Relaxed structures from a DFT study of Mo on Al's site in Y3Al5O12 (Ia-3d)

They can include metastable forms and reference structures, such as a clean host or a free molecule. Learned potentials proposed many of the starting structures, and made any amorphous part.

A periodic cell (Al19MoO48Y12, charge -1, atomic moments summing to 3.5 μB), relaxed in r2SCAN:
80
Lattice="6.0052 6.0052 -6.0052 6.0052 6.0052 6.0052 6.0052 -6.0052 -6.0052" pbc="T T T"
O 11.618 0.587 -10.242
Al 10.502 0 -9.009
O 13.186 2.411 -8.638
O 9.393 1.227 -8.405
Al 11.983 2.999 -7.514
O 8.418 3.357 -7.215
O 7.85 -0.371 -6.559
O 12.662 4.208 -6.455
O 6.591 -4.214 -6.39
O 11.375 1.813 -6.355
Al 9.051 -1.497 -5.997
Al 12.005 0.018 -5.987
Y 9.004 1.506 -5.987
Al 9.005 4.508 -6.01
Y 15.007 4.501 -6.024
Al 6.062 0 -5.944
O 6.655 1.798 -5.559
O 7.754 5.602 -5.451
O 13.857 6.376 -5.454
O 10.248 -0.36 -5.375
O 8.366 -2.574 -4.805
O 14.424 2.648 -4.797
O 9.6 3.427 -4.744
Y 6.006 -3.015 -4.507
Al 5.977 3.006 -4.499
Y 12.023 3.042 -4.51
O 11.883 5.319 -4.384
O 6.375 -0.61 -4.198
O 12.377 0.62 -4.202
O 9.127 7.273 -3.788
O 8.649 1.213 -3.601
O 15.399 4.779 -3.607
O 4.776 2.392 -3.364
O 7.18 3.593 -3.374
O 13.249 8.426 -3.388
Al 3.008 -3.002 -3.006
Al 8.965 -2.996 -3.039
Y 4.5 0 -3.003
Al 7.516 -0.001 -3.004
Y 10.519 0 -3.004
Al 3.009 3.002 -3.001
Al 8.962 2.993 -2.967
Y 7.479 6.009 -3.003
Mo 10.597 5.986 -3.001
Y 13.54 6.005 -3.003
O 4.775 -2.391 -2.643
O 10.774 2.428 -2.621
O 13.25 3.583 -2.619
O 8.651 -1.213 -2.408
O 2.633 1.212 -2.411
O 9.117 4.734 -2.214
O 6.376 0.611 -1.812
O 5.613 5.419 -1.77
O 11.876 6.694 -1.627
Y 6.005 3.015 -1.497
Al 12.001 3.037 -1.504
Y 12.023 8.969 -1.5
O 9.601 8.588 -1.26
O 8.365 2.572 -1.202
O 3.627 3.37 -1.207
O 4.224 -0.375 -0.612
O 10.249 0.36 -0.633
O 7.753 6.41 -0.556
O 11.42 4.235 -0.346
Al 6.065 0.002 -0.066
Y 2.968 1.503 -0.005
Al 9.052 1.497 -0.01
Y 8.969 4.502 0.007
Al 9.004 7.504 0.002
O 5.417 1.77 0.346
O 11.376 10.198 0.348
O 6.591 4.217 0.383
O 10.228 6.381 0.611
O 9.632 2.636 1.205
Al 5.996 2.97 1.502
O 8.638 4.793 2.41
O 4.77 3.577 2.62
Al 7.505 6.006 3.002
O 6.372 5.385 4.2
Al 6.001 5.989 5.985

A periodic cell (Al19MoO48Y12, charge -3, atomic moments summing to 1.7 μB), relaxed in r2SCAN:
80
Lattice="6.0052 6.0052 -6.0052 6.0052 6.0052 6.0052 6.0052 -6.0052 -6.0052" pbc="T T T"
O 11.636 0.629 -10.237
Al 10.503 -0.001 -9.032
O 13.229 2.416 -8.661
O 9.373 1.223 -8.436
Al 12.008 2.974 -7.539
O 8.423 3.383 -7.247
O 7.818 -0.404 -6.562
O 12.668 4.189 -6.479
O 6.589 -4.18 -6.392
O 11.364 1.802 -6.391
Y 8.991 1.483 -6.069
Al 6.01 -5.989 -5.993
Al 9.035 -1.513 -6.013
Al 11.981 0.002 -5.993
Al 9.011 4.493 -5.993
Y 15.002 4.469 -5.996
Al 12.032 5.968 -6.027
Al 6.065 0.079 -5.928
O 6.717 1.826 -5.497
O 10.225 -0.367 -5.401
O 7.783 5.62 -5.429
O 13.826 6.366 -5.429
O 14.479 2.576 -4.873
O 8.387 -2.59 -4.8
O 9.572 3.32 -4.805
Y 6.021 -2.988 -4.54
Al 5.961 3.012 -4.489
Y 11.997 3.054 -4.535
O 11.76 5.252 -4.37
O 6.394 -0.645 -4.212
O 12.346 0.595 -4.201
O 9.357 7.317 -3.749
O 8.64 1.159 -3.615
O 15.385 4.77 -3.618
O 7.162 3.554 -3.376
O 13.263 8.444 -3.44
O 4.776 2.404 -3.344
Y 4.487 -0.008 -3.014
Al 7.506 -0.031 -2.996
Y 10.519 0.002 -2.995
Al 8.928 2.894 -3.025
Y 13.392 5.975 -3.043
Y 7.607 6.027 -2.946
O 4.793 -2.413 -2.662
O 13.257 3.533 -2.671
O 10.776 2.364 -2.638
Mo 10.458 5.986 -2.52
O 8.656 -1.22 -2.417
O 2.637 1.204 -2.414
O 9.123 4.535 -2.362
O 6.361 0.569 -1.808
O 5.609 5.414 -1.791
Al 12.005 3.024 -1.555
O 11.974 6.905 -1.581
Y 6.019 3.021 -1.506
Y 12.064 9.061 -1.512
O 9.666 8.72 -1.261
O 8.335 2.511 -1.217
O 3.61 3.352 -1.21
O 4.218 -0.399 -0.616
O 10.239 0.359 -0.602
O 11.411 4.323 -0.504
O 7.687 6.404 -0.499
Al 9.115 7.413 -0.176
Y 9.017 4.566 -0.118
Y 3.034 1.486 0.048
Al 9.025 1.494 0.008
O 5.427 1.763 0.343
O 6.57 4.215 0.35
O 11.406 10.231 0.372
O 10.305 6.451 0.768
O 9.671 2.656 1.168
Al 6.007 2.985 1.477
O 8.63 4.791 2.399
O 4.817 3.648 2.597
Al 3.026 3.007 2.967
Al 9.015 3.002 2.951
Al 7.509 6.016 2.98
Al 9.013 8.975 2.961
O 6.391 5.443 4.222

A periodic cell (Al19MoO48Y12, charge -2, atomic moments summing to 0.9 μB), relaxed in r2SCAN:
80
Lattice="6.0052 6.0052 -6.0052 6.0052 6.0052 6.0052 6.0052 -6.0052 -6.0052" pbc="T T T"
O 11.638 0.615 -10.246
Al 10.523 0.007 -9.019
O 13.229 2.418 -8.649
O 9.392 1.224 -8.413
Al 12.011 2.994 -7.526
O 8.432 3.375 -7.222
O 7.823 -0.382 -6.584
O 6.597 -4.196 -6.391
O 11.384 1.816 -6.372
O 12.655 4.208 -6.444
Al 9.037 -1.5 -6.016
Al 6.045 0.035 -5.984
Al 12.01 0.028 -6.005
Y 9.003 1.503 -6.027
Al 9.023 4.511 -5.996
Y 15.014 4.497 -6.009
O 6.67 1.796 -5.568
O 10.238 -0.358 -5.408
O 7.78 5.619 -5.446
O 13.847 6.36 -5.438
O 8.385 -2.577 -4.801
O 14.444 2.633 -4.816
O 9.6 3.393 -4.75
Y 6.033 -3.004 -4.524
Al 5.977 2.996 -4.513
Y 11.992 3.089 -4.513
O 11.799 5.381 -4.362
O 6.378 -0.628 -4.235
O 12.376 0.616 -4.212
O 9.346 7.314 -3.774
O 8.641 1.173 -3.628
O 15.4 4.785 -3.602
O 4.78 2.393 -3.37
O 7.189 3.543 -3.403
O 13.26 8.436 -3.422
Al 3.018 -3.01 -3.016
Y 4.506 0 -3.012
Al 7.51 -0.033 -3.02
Y 10.526 -0.009 -3.012
Al 8.933 2.904 -2.976
Y 7.596 6.035 -3.011
Y 13.452 5.993 -3.027
Mo 10.472 5.761 -2.778
O 4.798 -2.403 -2.657
O 10.759 2.359 -2.619
O 13.246 3.553 -2.649
O 8.658 -1.219 -2.413
O 2.646 1.211 -2.42
O 9.061 4.568 -2.186
O 6.373 0.576 -1.828
O 5.635 5.419 -1.785
O 11.839 6.801 -1.665
Y 6.022 3.048 -1.516
Al 11.998 3.009 -1.538
Y 12.035 8.993 -1.517
O 8.322 2.499 -1.196
O 3.616 3.37 -1.218
O 9.623 8.649 -1.246
O 4.232 -0.384 -0.631
O 10.252 0.355 -0.614
O 11.397 4.281 -0.471
O 7.76 6.42 -0.547
Al 6.05 0.007 -0.054
Al 0.009 -0.002 -0.005
Y 3.032 1.494 0.045
Al 9.044 1.48 0.007
Y 8.954 4.507 0.008
Al 9.042 7.498 -0.037
O 5.442 1.793 0.315
O 6.597 4.235 0.374
O 11.4 10.211 0.354
O 10.249 6.395 0.643
O 9.65 2.64 1.192
Al 6.007 2.987 1.482
O 8.64 4.791 2.413
O 4.809 3.625 2.61
Al 3.02 2.999 2.968
Al 7.51 6.018 2.994
Al 9.017 9 2.99
O 6.387 5.418 4.209

A periodic cell (Al19MoO48Y12, charge -2, atomic moments summing to 2.6 μB), relaxed in r2SCAN:
80
Lattice="6.0052 6.0052 -6.0052 6.0052 6.0052 6.0052 6.0052 -6.0052 -6.0052" pbc="T T T"
O 11.636 0.616 -10.24
Al 10.503 0.003 -9.025
O 13.224 2.4 -8.668
O 9.381 1.226 -8.425
Al 12.01 2.979 -7.539
O 8.426 3.389 -7.244
O 7.827 -0.406 -6.56
O 12.664 4.194 -6.467
O 6.577 -4.167 -6.383
O 11.385 1.802 -6.387
Y 9 1.491 -6.062
Al 9.047 -1.513 -6.005
Al 12.008 0.013 -6.008
Al 9.016 4.498 -5.994
Y 15.003 4.487 -6.004
Al 6.085 0.08 -5.942
O 6.706 1.821 -5.511
O 10.242 -0.362 -5.409
O 7.784 5.63 -5.432
O 13.825 6.357 -5.428
O 8.404 -2.605 -4.794
O 14.446 2.611 -4.832
O 9.567 3.334 -4.789
Y 6.031 -2.984 -4.526
Al 5.95 3.007 -4.5
Y 11.984 3.072 -4.533
O 11.744 5.291 -4.363
O 6.387 -0.646 -4.221
O 12.368 0.602 -4.218
O 9.358 7.273 -3.723
O 8.638 1.159 -3.616
O 15.392 4.774 -3.611
O 4.763 2.388 -3.361
O 7.147 3.552 -3.384
O 13.273 8.451 -3.446
Y 13.421 5.977 -3.05
Y 4.495 -0.005 -3.012
Al 7.51 -0.04 -3
Y 10.521 -0.001 -3.013
Al 8.913 2.896 -3.015
Y 7.575 6.025 -3.017
O 4.796 -2.408 -2.664
O 13.252 3.54 -2.665
O 10.763 2.376 -2.638
Mo 10.512 5.877 -2.512
O 8.661 -1.23 -2.416
O 2.643 1.205 -2.402
O 9.046 4.546 -2.312
O 6.362 0.571 -1.816
O 5.634 5.422 -1.8
Al 11.997 3.03 -1.554
O 11.986 6.915 -1.606
Y 6.009 3.017 -1.512
Y 12.086 9.063 -1.51
O 8.322 2.507 -1.204
O 3.621 3.356 -1.211
O 9.636 8.674 -1.246
O 4.219 -0.392 -0.625
O 10.237 0.356 -0.613
O 7.753 6.399 -0.553
O 11.384 4.342 -0.523
Y 8.984 4.511 -0.056
Al 9.064 7.479 -0.072
Al 6.027 -0.027 -0.028
Al 12.008 0.02 -0.001
Al 9.025 1.482 0.007
Y 3.048 1.492 0.054
O 5.427 1.775 0.337
O 6.592 4.224 0.347
O 11.398 10.228 0.36
O 10.277 6.416 0.68
O 9.671 2.653 1.166
Al 6.012 2.992 1.476
O 8.639 4.798 2.391
O 4.821 3.629 2.614
Al 3.032 2.988 2.976
Al 9.02 3.001 2.962
Al 7.512 6.022 2.983
Al 9.007 8.988 2.983
O 6.389 5.449 4.216

A periodic cell (Al19MoO48Y12, atomic moments summing to 2.7 μB), relaxed in r2SCAN:
80
Lattice="6.0052 6.0052 -6.0052 6.0052 6.0052 6.0052 6.0052 -6.0052 -6.0052" pbc="T T T"
O 11.612 0.598 -10.242
Al 10.509 0 -9.009
O 13.181 2.432 -8.636
O 9.405 1.233 -8.411
Al 11.977 3.015 -7.506
O 8.417 3.371 -7.222
O 7.838 -0.373 -6.577
O 6.596 -4.217 -6.374
O 11.385 1.803 -6.364
O 12.637 4.215 -6.407
Al 9.043 -1.503 -5.994
Al 6.053 0.004 -5.974
Al 12.004 0.011 -5.995
Y 9.013 1.507 -6
Al 9.005 4.504 -6.001
Y 15.016 4.499 -6.012
O 6.631 1.791 -5.606
O 10.241 -0.363 -5.378
O 7.764 5.613 -5.428
O 13.844 6.378 -5.436
O 8.384 -2.603 -4.794
O 14.423 2.634 -4.79
O 9.607 3.4 -4.761
Y 6.002 -2.998 -4.505
Al 5.972 2.99 -4.506
Y 12.046 3.001 -4.505
O 11.869 5.327 -4.259
O 6.373 -0.606 -4.21
O 12.38 0.617 -4.207
O 9.151 7.26 -3.681
O 8.643 1.206 -3.61
O 15.411 4.772 -3.601
O 4.774 2.373 -3.367
O 7.175 3.574 -3.376
O 13.255 8.429 -3.396
Al 8.961 -2.972 -3.007
Y 4.498 0 -3.003
Al 7.507 0 -3.003
Y 10.518 0 -3.004
Al 3.01 2.99 -2.993
Al 8.961 2.972 -3
Y 7.428 6.006 -3.003
Mo 10.511 6.005 -3.004
Y 13.59 6.005 -3.004
O 4.773 -2.373 -2.64
O 10.782 2.432 -2.632
O 13.255 3.582 -2.611
O 8.644 -1.206 -2.397
O 2.633 1.203 -2.387
O 9.151 4.751 -2.325
O 6.373 0.606 -1.797
O 5.607 5.407 -1.771
O 11.868 6.683 -1.748
Y 6.002 2.997 -1.498
Al 12.014 3.009 -1.503
Y 12.046 9.009 -1.504
O 8.384 2.603 -1.213
O 3.629 3.359 -1.2
O 9.607 8.611 -1.246
O 4.232 -0.373 -0.573
O 10.241 0.363 -0.629
O 7.764 6.397 -0.58
O 11.412 4.247 -0.396
Al 6.053 -0.004 -0.033
Y 2.969 1.498 -0.003
Al 9.042 1.503 -0.013
Y 8.973 4.507 0.001
Al 9.005 7.506 -0.007
O 5.406 1.758 0.395
O 6.596 4.218 0.367
O 11.385 10.207 0.356
O 10.237 6.378 0.572
O 9.634 2.646 1.198
Al 6.008 2.996 1.501
O 8.638 4.802 2.386
O 4.777 3.574 2.63
Al 9.016 3.015 2.991
Al 7.506 6.005 3.002
O 6.375 5.389 4.205
Al 5.998 5.994 5.993

A periodic cell (Al19MoO48Y12, charge +2, atomic moments summing to 0.9 μB), relaxed in r2SCAN:
80
Lattice="6.0052 6.0052 -6.0052 6.0052 6.0052 6.0052 6.0052 -6.0052 -6.0052" pbc="T T T"
O 11.63 0.616 -10.226
Al 10.513 -0.002 -9.012
Al 9.021 3.001 -9.002
O 13.227 2.403 -8.653
O 9.396 1.211 -8.395
Al 12.005 3.007 -7.516
O 8.416 3.377 -7.218
O 7.798 -0.361 -6.607
O 6.604 -4.213 -6.387
O 11.412 1.775 -6.393
O 12.609 4.219 -6.373
Al 9.02 -1.5 -6.003
Y 9.022 1.509 -6.005
Al 9.009 4.513 -6.005
Y 15.028 4.494 -6.015
Al 6.042 -0.022 -5.926
O 6.602 1.782 -5.65
O 10.23 -0.367 -5.398
O 7.793 5.647 -5.388
O 13.805 6.364 -5.414
O 8.419 -2.643 -4.792
O 14.422 2.625 -4.801
O 9.621 3.41 -4.764
Y 5.999 -3.001 -4.515
Y 12.063 2.914 -4.525
Al 6 2.994 -4.505
O 6.382 -0.627 -4.204
O 12.389 0.599 -4.225
O 11.714 5.365 -4.234
O 8.64 1.196 -3.634
O 15.401 4.791 -3.625
O 9.313 7.224 -3.647
O 4.79 2.388 -3.373
O 7.221 3.598 -3.367
O 13.231 8.383 -3.364
Al 8.977 -2.921 -2.988
Y 4.503 -0.002 -3.006
Al 7.511 -0.001 -3.007
Y 10.518 -0.002 -3.008
Al 8.978 2.919 -3.026
Y 7.395 6.004 -3.006
Mo 10.514 6.002 -3.014
Y 13.627 6.004 -3.006
O 10.793 2.417 -2.653
O 13.231 3.624 -2.65
O 4.789 -2.392 -2.641
O 8.64 -1.198 -2.382
O 2.631 1.217 -2.408
O 9.316 4.784 -2.367
O 6.382 0.625 -1.81
O 5.624 5.385 -1.794
O 11.707 6.64 -1.787
Y 5.998 2.997 -1.498
Al 12.016 3.007 -1.516
Y 12.06 9.092 -1.492
O 8.42 2.64 -1.223
O 3.608 3.383 -1.231
O 9.62 8.601 -1.25
O 4.228 -0.357 -0.59
O 10.232 0.364 -0.617
O 7.793 6.361 -0.626
O 11.404 4.244 -0.408
Al 6.045 0.017 -0.088
Y 2.958 1.514 -0.092
Al 12.005 0.008 -0.005
Al 9.021 1.497 -0.012
Al 5.999 5.993 -0.005
Al 9.01 7.495 -0.011
Y 8.964 4.489 0.082
O 5.399 1.756 0.402
O 6.604 4.209 0.372
O 11.413 10.232 0.377
O 10.233 6.359 0.581
O 9.613 2.619 1.221
Al 6.011 2.995 1.507
O 8.637 4.785 2.398
O 4.787 3.585 2.643
Al 7.51 6.003 2.998
Al 9.021 9.006 2.987
O 6.383 5.403 4.215

A periodic cell (Al39MoO96Y24, charge +3), relaxed in r2SCAN:
160
Lattice="0 0 -12.0104 0 12.0104 0 12.0104 0 0" pbc="T T T"
Y 3.142 1.55 -11.995
Al 8.934 1.545 -11.971
Al 2.997 4.514 -12.009
Y 8.993 4.524 -12.004
O 0.6 7.787 -11.651
O 5.408 1.793 -11.641
O 6.623 4.22 -11.644
O 11.459 10.225 -11.623
O 1.786 11.623 -11.459
O 7.787 0.359 -11.411
O 4.215 5.633 -11.401
O 10.233 6.374 -11.41
O 9.654 2.616 -10.788
O 2.369 3.36 -10.812
O 8.396 8.636 -10.808
O 3.611 9.377 -10.798
Al 6.015 3.018 -10.505
Y 0.016 3.143 -10.461
Al 0.039 8.933 -10.466
Y 5.998 8.982 -10.494
O 11.623 0.551 -10.225
O 0.369 5.408 -10.217
O 6.373 6.61 -10.224
O 5.637 11.409 -10.233
O 9.394 10.788 -9.654
O 3.359 1.198 -9.641
O 8.644 4.786 -9.618
O 2.621 7.234 -9.617
O 7.234 2.394 -9.391
O 4.781 3.594 -9.386
O 10.797 8.4 -9.378
O 1.223 9.653 -9.395
Al 4.515 0.002 -9.014
Al 3.005 3.005 -9.005
Al 9.006 3.01 -9.001
Al 1.505 6.015 -8.993
Y 4.506 6.006 -9.001
Al 7.503 5.999 -9.009
Y 10.494 6.013 -8.982
Al 3.01 9.006 -9
Al 9 9 -9.006
Y 7.486 12.004 -8.994
Y 1.55 0.016 -8.868
Al 10.466 11.971 -8.934
O 1.198 2.369 -8.651
O 10.808 3.615 -8.636
O 4.788 8.411 -8.636
O 7.225 9.617 -8.644
O 9.377 1.213 -8.4
O 2.624 4.781 -8.416
O 8.636 7.222 -8.41
O 3.374 10.808 -8.396
O 5.634 0.609 -7.797
O 6.373 5.392 -7.795
O 0.366 6.623 -7.791
O 11.651 11.41 -7.788
Al 0.002 2.997 -7.496
Y 6.005 3.01 -7.505
Y 0.007 8.993 -7.486
Al 6.011 9.008 -7.503
O 3.594 2.624 -7.23
O 8.41 3.374 -7.223
O 2.393 8.643 -7.225
O 9.617 9.39 -7.234
O 1.794 0.369 -6.603
O 10.225 5.638 -6.61
O 4.216 6.373 -6.618
O 7.79 11.644 -6.623
O 11.41 1.778 -6.374
O 0.61 4.214 -6.378
O 6.618 7.795 -6.373
O 5.4 10.224 -6.373
Al 0 0 -6.006
Al 6.005 0 -6.005
Al 3.018 1.505 -5.995
Y 8.983 1.517 -6.013
Y 3.01 4.506 -6.005
Al 9.009 4.507 -6
Al 0 6.005 -6.005
Al 6.005 6.005 -6.005
Al 3.002 7.503 -6.011
Y 9.001 7.505 -6.006
Y 3.028 10.494 -5.998
Al 8.993 10.505 -6.016
O 6.61 1.786 -5.638
O 5.392 4.216 -5.638
O 11.401 7.796 -5.633
O 0.601 10.233 -5.637
O 4.22 0.367 -5.388
O 7.795 5.637 -5.393
O 1.786 6.372 -5.401
O 10.217 11.641 -5.408
O 2.394 2.62 -4.777
O 9.618 3.367 -4.786
O 3.6 8.636 -4.788
O 8.417 9.386 -4.781
Al 6 3.002 -4.508
Y 12.004 3.017 -4.525
Y 6.005 9.001 -4.506
Al 12.009 9.014 -4.515
O 0.359 0.6 -4.223
O 11.644 5.387 -4.22
O 5.638 6.618 -4.216
O 6.377 11.401 -4.214
O 8.636 1.203 -3.615
O 3.374 4.788 -3.601
O 9.386 7.229 -3.594
O 2.633 10.797 -3.611
O 4.785 2.393 -3.367
O 7.222 3.6 -3.375
O 1.203 8.396 -3.375
O 10.812 9.641 -3.36
Al 1.545 0.039 -3.077
Y 10.461 11.995 -3.143
Y 4.524 0.007 -3.017
Al 3.01 3.01 -3.005
Al 9 3.004 -3.01
Y 1.517 5.997 -3.029
Al 4.508 6.011 -3.002
Y 7.505 6.004 -3.01
Al 10.505 5.995 -3.018
Al 3.005 9 -3.01
Al 9.005 9.005 -3.006
Al 7.496 12.009 -2.997
O 10.788 2.357 -2.616
O 1.213 3.61 -2.633
O 7.23 8.416 -2.624
O 4.777 9.617 -2.62
O 2.616 1.222 -2.357
O 9.39 4.777 -2.394
O 3.367 7.224 -2.393
O 8.651 10.812 -2.37
O 6.374 0.601 -1.778
O 5.638 5.4 -1.786
O 11.641 6.602 -1.794
O 0.387 11.459 -1.786
Y 11.995 8.868 -1.55
Y 6.013 3.028 -1.517
Al 11.971 3.077 -1.545
Al 5.995 8.993 -1.506
O 8.4 2.633 -1.213
O 3.615 3.374 -1.203
O 9.642 8.651 -1.199
O 2.356 9.394 -1.223
O 10.225 0.388 -0.552
O 1.778 5.636 -0.601
O 7.796 6.377 -0.61
O 4.223 11.651 -0.6
O 0.552 1.786 -0.388
O 11.411 4.223 -0.36
O 5.388 7.79 -0.367
O 6.603 10.217 -0.37
Mo 0 0 0
Al 6.005 0 0
Al 0 6.005 0
Al 6.005 6.005 0
Y 3.017 7.486 -0.007
Al 9.014 7.496 -0.002
Al 3.077 10.465 -0.039
Y 8.868 10.46 -0.016

A periodic cell (Al39MoO96Y24, charge +1, atomic moments summing to 1.9 μB), relaxed in r2SCAN:
160
Lattice="0 0 -12.0104 0 12.0104 0 12.0104 0 0" pbc="T T T"
Y 3.084 1.529 -11.992
Al 8.948 1.526 -11.99
Y 9.003 4.514 -12.006
O 5.403 1.794 -11.64
O 6.612 4.221 -11.641
O 0.613 7.781 -11.647
O 11.374 10.15 -11.63
O 7.775 0.364 -11.397
O 4.217 5.637 -11.405
O 10.227 6.38 -11.403
O 1.856 11.627 -11.373
O 9.614 2.629 -10.793
O 2.401 3.377 -10.791
O 8.402 8.641 -10.8
O 3.622 9.369 -10.797
Al 6.008 3.015 -10.505
Y 0.013 3.067 -10.477
Al 0.009 8.948 -10.483
Y 5.999 8.993 -10.502
O 0.369 5.406 -10.217
O 6.373 6.612 -10.223
O 5.63 11.404 -10.228
O 11.64 0.685 -10.097
O 3.376 1.222 -9.611
O 8.639 4.791 -9.613
O 2.629 7.227 -9.615
O 9.389 10.802 -9.62
O 7.221 2.398 -9.381
O 4.792 3.613 -9.377
O 10.792 8.386 -9.363
O 1.211 9.623 -9.387
Al 4.507 0.002 -9.008
Al 3.012 3.016 -8.998
Al 9.002 3.006 -9.001
Al 1.505 6.011 -8.999
Y 4.505 6.01 -9
Al 7.504 6.004 -9.007
Y 10.502 6.008 -8.991
Al 3.003 9.01 -9.007
Al 9.006 9.008 -9.004
Y 7.496 12.007 -8.999
Y 1.517 0.029 -8.925
Al 10.488 12.008 -8.943
O 1.23 2.417 -8.623
O 10.795 3.611 -8.634
O 4.789 8.407 -8.636
O 7.221 9.617 -8.643
O 9.354 1.217 -8.378
O 2.638 4.798 -8.4
O 8.634 7.222 -8.404
O 3.371 10.8 -8.403
O 5.636 0.606 -7.793
O 6.373 5.4 -7.793
O 0.37 6.612 -7.79
O 11.64 11.388 -7.765
Al 0 3.008 -7.499
Y 6.006 3.01 -7.504
Y 0.003 9.006 -7.495
Al 6.008 9.009 -7.506
O 3.615 2.636 -7.219
O 8.4 3.377 -7.218
O 2.394 8.642 -7.223
O 9.61 9.381 -7.222
O 1.794 0.372 -6.61
O 10.222 5.636 -6.609
O 4.218 6.376 -6.612
O 7.788 11.639 -6.611
O 11.4 1.784 -6.384
O 0.606 4.22 -6.371
O 6.611 7.793 -6.377
O 5.401 10.223 -6.374
Al 0 0 -6.005
Al 6.005 0 -6.005
Al 3.014 1.506 -6.003
Y 8.991 1.508 -6.007
Y 3.009 4.507 -6.004
Al 9.008 4.505 -6
Al 0 6.005 -6.005
Al 6.005 6.005 -6.005
Al 3.002 7.506 -6.01
Y 9.001 7.504 -6.006
Y 3.019 10.503 -6.003
Al 8.996 10.505 -6.007
O 6.609 1.788 -5.636
O 5.399 4.218 -5.634
O 11.404 7.791 -5.64
O 0.61 10.227 -5.626
O 4.222 0.372 -5.4
O 7.792 5.635 -5.398
O 1.788 6.375 -5.401
O 10.216 11.639 -5.401
O 2.4 2.63 -4.788
O 9.616 3.369 -4.788
O 3.61 8.634 -4.792
O 8.395 9.375 -4.792
Al 6.002 3.002 -4.504
Y 12.007 3.006 -4.516
Al -0.001 9.003 -4.511
Y 6.004 9.001 -4.506
O 0.37 0.623 -4.245
O 11.64 5.399 -4.22
O 5.637 6.611 -4.218
O 6.374 11.405 -4.217
O 8.639 1.211 -3.608
O 3.376 4.789 -3.606
O 9.372 7.213 -3.611
O 2.655 10.794 -3.632
O 4.789 2.395 -3.367
O 7.221 3.604 -3.375
O 1.214 8.4 -3.377
O 10.78 9.594 -3.387
Al 1.522 0.003 -3.068
Y 10.494 11.982 -3.085
Y 4.514 0.005 -3.011
Al 7.503 -0.001 -3.002
Al 3.004 3.003 -3.006
Al 9.007 3.002 -3.004
Y 1.508 6.003 -3.019
Al 4.506 6.007 -3.004
Y 7.505 6.001 -3.01
Al 10.505 6 -3.011
Al 3.008 9.005 -3.009
Al 8.998 8.995 -3.012
O 10.799 2.389 -2.623
O 1.218 3.624 -2.648
O 7.218 8.398 -2.633
O 4.789 9.613 -2.629
O 2.621 1.209 -2.391
O 9.381 4.784 -2.396
O 3.37 7.221 -2.397
O 8.634 10.789 -2.399
O 0.37 11.327 -1.913
O 6.38 0.607 -1.782
O 5.636 5.399 -1.788
O 11.64 6.605 -1.794
Y 6.011 3.018 -1.509
Al 12.001 3.063 -1.528
Y 11.997 8.944 -1.533
Al 6.002 8.996 -1.505
O 8.388 2.642 -1.213
O 3.608 3.37 -1.211
O 9.609 8.635 -1.219
O 2.396 9.382 -1.218
O 10.154 0.385 -0.637
O 1.783 5.631 -0.607
O 7.792 6.374 -0.605
O 4.235 11.647 -0.613
O 0.636 1.861 -0.38
O 11.397 4.23 -0.364
O 5.398 7.79 -0.369
O 6.607 10.217 -0.37
Mo 0 0 0
Al 6.005 0 0
Al 3.002 4.51 0.001
Al 0 6.005 0
Al 6.005 6.005 0
Y 3.007 7.497 -0.005
Al 9.008 7.501 -0.001
Al 3.062 10.485 -0.02
Y 8.926 10.482 -0.018
